Relaxed structures: Mg2Cd3Se2Te3

Films of Mg2Cd3Se2Te3 with (100) faces were cut to different thicknesses. Each has the bulk's composition, and bare surfaces. Indices refer to the conventional cell of the ordered crystal (I-4m2). The in-plane lattice was held at the bulk's, and all atoms relaxed.

Mg2Cd3Se2Te3 (I-4m2), relaxed in HSE06:
{"group": "I-4m2", "cell": {"a": 4.5, "c": 31.658}, "sites": [["Cd", "2a", 0, 0, 0], ["Cd", "4e", 0, 0, 0.4075], ["Mg", "4e", 0, 0, 0.1979], ["Se", "4f", 0, 0.5, 0.0461], ["Te", "2c", 0, 0.5, 0.25], ["Te", "4f", 0, 0.5, 0.6463]]}

Mg2Cd3Se2Te3 (I-4m2), relaxed in r2SCAN+D4:
{"group": "I-4m2", "cell": {"a": 4.486, "c": 31.415}, "sites": [["Cd", "2b", 0, 0, 0.5], ["Cd", "4e", 0, 0, 0.092], ["Mg", "4e", 0, 0, 0.3023], ["Se", "4f", 0, 0.5, 0.5458], ["Te", "2d", 0, 0.5, 0.75], ["Te", "4f", 0, 0.5, 0.1459]]}

The (100) surface of Mg2Cd3Se2Te3 (I-4m2), 4.5 Å film, relaxed in HSE06:
20
Lattice="4.5009 0 0 0 31.6569 0 0 0 15.2321" pbc="T T F"
Te 0 5.094 6.095
Te 0 23.938 6.146
Te 0 11.198 6.152
Se 0 17.75 6.524
Se 0 30.325 6.518
Cd 2.25 12.432 7.18
Mg 2.25 25.026 7.233
Mg 2.25 6.108 7.258
Cd 2.25 31.404 7.321
Cd 2.25 18.754 7.434
Cd 0 2.925 7.799
Cd 0 15.576 7.911
Mg 0 9.198 7.999
Mg 0 21.936 7.974
Cd 0 28.26 8.052
Se 2.25 1.921 8.708
Se 2.25 14.496 8.714
Te 2.25 8.109 9.086
Te 2.25 20.922 9.137
Te 2.25 27.026 9.08

The (100) surface of Mg2Cd3Se2Te3 (I-4m2), 4.5 Å film, relaxed in PBEsol:
20
Lattice="4.468 0 0 0 31.3675 0 0 0 15.2321" pbc="T T F"
Te 0 5.154 6.05
Te 0 23.695 6.019
Te 0 11.003 6.136
Se 0 17.676 6.59
Se 0 30.025 6.62
Cd 2.234 12.249 7.138
Mg 2.234 24.735 7.189
Mg 2.234 6.063 7.332
Cd 2.234 31.116 7.398
Cd 2.234 18.648 7.536
Cd 0 2.964 7.696
Cd 0 15.432 7.834
Mg 0 21.746 7.9
Mg 0 9.051 8.043
Cd 0 27.933 8.094
Se 2.234 1.992 8.643
Se 2.234 14.341 8.612
Te 2.234 26.687 9.096
Te 2.234 8.011 9.213
Te 2.234 20.837 9.182

The (100) surface of Mg2Cd3Se2Te3 (I-4m2), 4.5 Å film, relaxed in r2SCAN:
20
Lattice="4.5024 0 0 0 31.5579 0 0 0 15.2321" pbc="T T F"
Te 0 5.026 6.098
Te 0 11.22 6.159
Te 0 23.865 6.18
Se 0 17.671 6.469
Se 0 30.267 6.468
Cd 2.251 12.433 7.213
Mg 2.251 6.047 7.26
Mg 2.251 24.966 7.253
Cd 2.251 31.312 7.317
Cd 2.251 18.652 7.409
Cd 0 2.874 7.823
Cd 0 15.533 7.915
Mg 0 9.187 7.979
Mg 0 21.826 7.972
Cd 0 28.212 8.019
Se 2.251 1.892 8.763
Se 2.251 14.488 8.764
Te 2.251 8.086 9.052
Te 2.251 20.805 9.134
Te 2.251 26.999 9.073

The (100) surface of Mg2Cd3Se2Te3 (I-4m2), 4.5 Å film, relaxed in r2SCAN+D4:
20
Lattice="4.4855 0 0 0 31.43 0 0 0 15.2321" pbc="T T F"
Te 0 5.022 6.077
Te 0 11.154 6.142
Te 0 23.762 6.159
Se 0 17.611 6.471
Se 0 30.134 6.471
Cd 2.242 12.371 7.202
Mg 2.242 24.86 7.246
Mg 2.242 6.032 7.259
Cd 2.242 31.185 7.324
Cd 2.242 18.592 7.424
Cd 0 2.877 7.808
Cd 0 15.47 7.908
Mg 0 9.145 7.986
Mg 0 21.747 7.973
Cd 0 28.086 8.03
Se 2.242 1.896 8.761
Se 2.242 14.419 8.761
Te 2.242 8.047 9.073
Te 2.242 26.869 9.09
Te 2.242 20.737 9.155

The (100) surface of Mg2Cd3Se2Te3 (I-4m2), 6.7 Å film, relaxed in HSE06:
30
Lattice="4.5009 0 0 0 31.6569 0 0 0 17.4642" pbc="T T F"
Te 0 4.642 6.219
Te 0 11.128 6.293
Te 0 23.759 6.303
Se 0 17.308 6.403
Se 0 30.295 6.425
Mg 2.25 6.015 6.85
Cd 2.25 18.54 6.906
Mg 2.25 25.156 6.878
Cd 2.25 12.555 6.978
Cd 2.25 31.507 6.954
Se 2.25 1.787 8.732
Cd 0 3.316 8.732
Te 2.25 8.037 8.732
Mg 0 9.74 8.732
Se 2.25 14.503 8.732
Cd 0 16.026 8.732
Te 2.25 20.67 8.732
Mg 0 22.369 8.732
Te 2.25 27.203 8.732
Cd 0 28.964 8.732
Cd 2.25 12.555 10.486
Cd 2.25 31.507 10.51
Mg 2.25 6.015 10.614
Cd 2.25 18.54 10.558
Mg 2.25 25.156 10.586
Se 0 30.295 11.04
Se 0 17.308 11.061
Te 0 4.642 11.245
Te 0 11.128 11.171
Te 0 23.759 11.161

The (100) surface of Mg2Cd3Se2Te3 (I-4m2), 6.7 Å film, relaxed in PBEsol:
30
Lattice="4.468 0 0 0 31.3675 0 0 0 17.4642" pbc="T T F"
Te 0 4.556 6.215
Te 0 11.054 6.289
Te 0 23.52 6.29
Se 0 17.126 6.398
Se 0 30.015 6.427
Mg 2.234 5.94 6.88
Mg 2.234 24.927 6.903
Cd 2.234 12.445 7.032
Cd 2.234 18.334 6.958
Cd 2.234 31.207 7.007
Se 2.234 1.796 8.732
Cd 0 3.309 8.732
Te 2.234 7.983 8.732
Mg 0 9.694 8.732
Se 2.234 14.411 8.732
Cd 0 15.91 8.732
Te 2.234 20.472 8.732
Mg 0 22.176 8.732
Te 2.234 26.993 8.732
Cd 0 28.733 8.732
Cd 2.234 12.445 10.432
Cd 2.234 18.334 10.506
Cd 2.234 31.207 10.457
Mg 2.234 5.94 10.584
Mg 2.234 24.927 10.561
Se 0 30.015 11.038
Se 0 17.126 11.066
Te 0 4.556 11.249
Te 0 11.054 11.175
Te 0 23.52 11.174

The (100) surface of Mg2Cd3Se2Te3 (I-4m2), 6.7 Å film, relaxed in r2SCAN:
30
Lattice="4.5024 0 0 0 31.5579 0 0 0 17.4642" pbc="T T F"
Te 0 4.614 6.205
Te 0 11.1 6.295
Te 0 23.686 6.3
Se 0 17.242 6.39
Se 0 30.205 6.418
Mg 2.251 5.983 6.844
Cd 2.251 18.459 6.924
Mg 2.251 25.083 6.874
Cd 2.251 12.517 7.002
Cd 2.251 31.404 6.971
Se 2.251 1.796 8.732
Cd 0 3.32 8.732
Te 2.251 8.002 8.732
Mg 0 9.707 8.732
Se 2.251 14.484 8.732
Cd 0 15.996 8.732
Te 2.251 20.603 8.732
Mg 0 22.299 8.732
Te 2.251 27.13 8.732
Cd 0 28.892 8.732
Cd 2.251 12.517 10.462
Cd 2.251 18.459 10.54
Cd 2.251 31.404 10.493
Mg 2.251 5.983 10.62
Mg 2.251 25.083 10.591
Se 0 30.205 11.047
Se 0 17.242 11.074
Te 0 11.1 11.17
Te 0 23.686 11.164
Te 0 4.614 11.26

The (100) surface of Mg2Cd3Se2Te3 (I-4m2), 6.7 Å film, relaxed in r2SCAN+D4:
30
Lattice="4.4855 0 0 0 31.43 0 0 0 17.4642" pbc="T T F"
Te 0 4.585 6.199
Te 0 11.049 6.293
Te 0 23.584 6.298
Se 0 17.162 6.383
Se 0 30.081 6.412
Mg 2.242 5.959 6.841
Cd 2.242 18.383 6.923
Mg 2.242 24.987 6.873
Cd 2.242 12.47 7.003
Cd 2.242 31.284 6.969
Se 2.242 1.794 8.732
Cd 0 3.315 8.732
Te 2.242 7.967 8.732
Mg 0 9.67 8.732
Se 2.242 14.429 8.732
Cd 0 15.937 8.732
Te 2.242 20.516 8.732
Mg 0 22.212 8.732
Te 2.242 27.024 8.732
Cd 0 28.786 8.732
Cd 2.242 12.47 10.461
Cd 2.242 18.383 10.542
Cd 2.242 31.284 10.495
Mg 2.242 5.959 10.624
Mg 2.242 24.987 10.592
Se 0 17.162 11.081
Se 0 30.081 11.052
Te 0 11.049 11.171
Te 0 23.584 11.166
Te 0 4.585 11.265

The (100) surface of Mg2Cd3Se2Te3 (I-4m2), 8.9 Å film, relaxed in HSE06:
40
Lattice="4.5009 0 0 0 31.6569 0 0 0 19.6963" pbc="T T F"
Te 4.5 23.77 6.131
Te 4.5 4.65 6.22
Te 4.5 11.199 6.287
Se 4.5 17.271 6.343
Se 4.5 30.315 6.389
Mg 2.25 25.063 6.921
Cd 2.25 18.457 6.953
Mg 2.25 5.924 7.07
Cd 2.25 31.441 7.1
Cd 2.25 12.521 7.183
Mg 4.5 22.267 8.443
Cd 4.5 28.812 8.537
Cd 4.5 3.172 8.596
Mg 4.5 9.666 8.585
Cd 4.5 15.951 8.612
Te 2.25 20.626 8.701
Te 2.25 27.099 8.767
Se 2.25 1.7 8.872
Te 2.25 8.007 8.868
Se 2.25 14.487 8.891
Se 4.5 17.529 10.825
Te 4.5 23.835 10.828
Se 4.5 30.315 10.805
Te 4.5 11.271 10.929
Te 4.5 4.798 10.995
Cd 2.25 0.122 11.084
Cd 2.25 19.001 11.1
Mg 2.25 25.494 11.111
Cd 2.25 12.983 11.159
Mg 2.25 6.439 11.254
Cd 4.5 28.35 12.514
Cd 4.5 15.613 12.596
Mg 4.5 21.752 12.626
Cd 4.5 2.628 12.744
Mg 4.5 9.235 12.775
Se 2.25 14.487 13.308
Se 2.25 1.442 13.354
Te 2.25 27.027 13.409
Te 2.25 20.478 13.476
Te 2.25 7.941 13.565

The (100) surface of Mg2Cd3Se2Te3 (I-4m2), 8.9 Å film, relaxed in PBEsol:
40
Lattice="4.468 0 0 0 31.3675 0 0 0 19.6963" pbc="T T F"
Te 4.467 23.549 6.132
Te 0 4.56 6.209
Te 0 11.146 6.271
Se 0 17.113 6.35
Se 4.467 30.026 6.402
Cd 2.234 18.264 7.029
Mg 2.233 24.829 6.993
Mg 2.234 5.808 7.143
Cd 2.234 12.418 7.23
Cd 2.233 31.118 7.165
Mg 4.468 22.069 8.445
Cd 4.467 3.128 8.58
Mg 0 9.604 8.554
Cd 0 15.825 8.613
Cd 4.467 28.572 8.561
Te 2.234 20.426 8.75
Te 2.233 26.888 8.811
Se 2.233 1.686 8.887
Te 2.234 7.945 8.877
Se 2.234 14.387 8.903
Se 0 17.369 10.81
Te 4.467 23.629 10.819
Se 4.467 30.071 10.793
Te 4.467 4.742 10.946
Te 0 11.204 10.885
Cd 2.233 0.141 11.083
Cd 2.234 12.888 11.136
Cd 2.234 18.812 11.117
Mg 2.233 25.288 11.142
Mg 2.233 6.385 11.251
Cd 0 15.435 12.531
Cd 4.467 28.102 12.466
Mg 4.467 21.492 12.554
Cd 4.467 2.58 12.667
Mg 0 9.145 12.703
Se 2.233 1.43 13.346
Se 2.234 14.342 13.294
Te 2.233 26.83 13.426
Te 2.233 20.244 13.487
Te 2.234 7.865 13.564

The (100) surface of Mg2Cd3Se2Te3 (I-4m2), 8.9 Å film, relaxed in r2SCAN:
40
Lattice="4.5024 0 0 0 31.5579 0 0 0 19.6963" pbc="T T F"
Te 4.502 23.702 6.138
Te 4.502 4.61 6.2
Te 4.502 11.182 6.282
Se 4.502 17.204 6.324
Se 4.502 30.224 6.384
Mg 2.251 24.997 6.92
Cd 2.251 18.37 6.974
Mg 2.251 5.88 7.059
Cd 2.251 31.329 7.128
Cd 2.251 12.488 7.203
Mg 4.502 22.199 8.452
Cd 4.502 28.736 8.541
Cd 4.502 3.164 8.594
Mg 4.502 9.637 8.575
Cd 4.502 15.913 8.606
Te 2.251 20.557 8.701
Te 2.251 7.975 8.848
Te 2.251 27.025 8.778
Se 2.251 1.702 8.881
Se 2.251 14.464 8.898
Se 4.502 17.481 10.815
Te 4.502 23.754 10.849
Se 4.502 30.243 10.798
Te 4.502 11.246 10.919
Te 4.502 4.778 10.995
Cd 2.251 0.134 11.09
Cd 2.251 18.943 11.103
Mg 2.251 25.416 11.121
Mg 2.251 6.42 11.245
Cd 2.251 12.957 11.155
Cd 4.502 28.267 12.493
Cd 4.502 15.55 12.568
Mg 4.502 21.659 12.638
Cd 4.502 2.591 12.723
Mg 4.502 9.218 12.776
Se 2.251 14.445 13.312
Se 2.251 1.425 13.372
Te 2.251 26.961 13.414
Te 2.251 20.389 13.497
Te 2.251 7.923 13.558

The (100) surface of Mg2Cd3Se2Te3 (I-4m2), 8.9 Å film, relaxed in r2SCAN+D4:
40
Lattice="4.4855 0 0 0 31.43 0 0 0 19.6963" pbc="T T F"
Te 4.485 23.602 6.124
Te 4.485 4.59 6.206
Te 4.485 11.131 6.295
Se 4.485 17.115 6.316
Se 4.485 30.113 6.374
Mg 2.242 24.899 6.913
Cd 2.242 18.283 6.973
Mg 2.242 5.858 7.073
Cd 2.242 31.215 7.132
Cd 2.242 12.437 7.225
Mg 4.485 22.108 8.436
Cd 4.485 28.625 8.526
Cd 4.485 3.159 8.603
Mg 4.485 9.598 8.588
Cd 4.485 15.847 8.606
Te 2.242 20.47 8.693
Te 2.242 26.918 8.772
Se 2.242 1.701 8.893
Te 2.242 7.94 8.87
Se 2.242 14.407 8.916
Se 4.485 17.416 10.803
Te 4.485 23.655 10.826
Se 4.485 30.122 10.78
Te 4.485 11.203 10.924
Te 4.485 4.754 11.004
Cd 2.242 0.132 11.09
Cd 2.242 18.874 11.094
Mg 2.242 25.313 11.109
Cd 2.242 12.91 11.17
Mg 2.242 6.393 11.261
Cd 4.485 28.152 12.472
Cd 4.485 15.5 12.564
Mg 4.485 21.574 12.623
Cd 4.485 2.568 12.723
Mg 4.485 9.184 12.784
Se 2.242 14.398 13.323
Se 2.242 1.4 13.38
Te 2.242 26.846 13.402
Te 2.242 20.305 13.491
Te 2.242 7.887 13.573
